Relaxed structures: PtCoO2

Films of PtCoO2 with (11-20) faces were cut to different thicknesses. Each has the bulk's composition, and bare surfaces. Indices refer to the conventional cell of the ordered crystal (R-3m). The in-plane lattice was held at the bulk's, and all atoms relaxed.

The (11-20) surface of PtCoO2 (R-3m), 4.3 Å film, relaxed in PBE (VASP):
12
Lattice="6.1978 0 0 -1.3132 4.7637 0 0 0 15.8529" pbc="T T F"
O 3.666 1.758 6.515
O 1.218 3.006 6.515
Co 3.099 0 6.605
Pt -0.657 2.382 6.633
Pt 0 0 7.926
O 1.886 0.592 7.926
Co 2.442 2.382 7.926
O 2.999 4.172 7.926
Co 3.099 0 9.248
Pt -0.657 2.382 9.22
O 3.666 1.758 9.338
O 1.218 3.006 9.338

The (11-20) surface of PtCoO2 (R-3m), 5.7 Å film, relaxed in PBE (VASP):
16
Lattice="6.1978 0 0 -1.3132 4.7637 0 0 0 17.2793" pbc="T T F"
O 3.665 1.77 6.511
O 1.219 2.994 6.511
Co 3.099 0 6.585
Pt -0.657 2.382 6.658
Pt 0 0 7.838
Co 2.442 2.382 7.842
O 1.919 0.562 7.911
O 2.966 4.202 7.911
Co 3.099 0 9.437
O 3.622 1.82 9.368
Pt -0.657 2.382 9.441
O 1.262 2.943 9.368
Pt 0 0 10.621
Co 2.442 2.382 10.695
O 1.876 0.612 10.768
O 3.009 4.152 10.768

The (11-20) surface of PtCoO2 (R-3m), 7.1 Å film, relaxed in PBE (VASP):
20
Lattice="6.1978 0 0 -1.3132 4.7637 0 0 0 18.7058" pbc="T T F"
O 3.663 1.773 6.516
O 1.222 2.99 6.516
Co 3.099 0 6.572
Pt -0.657 2.382 6.699
Pt 0 0 7.903
O 1.921 0.557 7.921
Co 2.442 2.382 7.856
O 2.964 4.207 7.921
Co 3.099 0 9.353
O 3.594 1.843 9.353
Pt -0.657 2.382 9.353
O 1.29 2.921 9.353
Pt 0 0 10.802
O 1.921 0.557 10.785
Co 2.442 2.382 10.85
O 2.964 4.207 10.785
Pt -0.657 2.382 12.007
Co 3.099 0 12.133
O 3.663 1.773 12.189
O 1.222 2.99 12.189

The (11-20) surface of PtCoO2 (R-3m), 8.6 Å film, relaxed in PBE (VASP):
24
Lattice="6.1978 0 0 -1.3132 4.7637 0 0 0 20.1322" pbc="T T F"
O 3.663 1.772 6.513
O 1.221 2.991 6.513
Co 3.099 0 6.57
Pt -0.657 2.382 6.7
Co 2.442 2.382 7.843
Pt 0 0 7.915
O 1.921 0.558 7.92
O 2.963 4.206 7.92
Co 3.099 0 9.358
O 3.598 1.845 9.356
Pt -0.657 2.382 9.403
O 1.287 2.919 9.356
Pt 0 0 10.729
O 1.944 0.537 10.776
Co 2.442 2.382 10.774
O 2.941 4.227 10.776
O 3.62 1.824 12.212
Pt -0.657 2.382 12.217
O 1.265 2.939 12.212
Co 3.099 0 12.289
Pt 0 0 13.433
O 1.878 0.61 13.619
Co 2.442 2.382 13.562
O 3.007 4.154 13.619
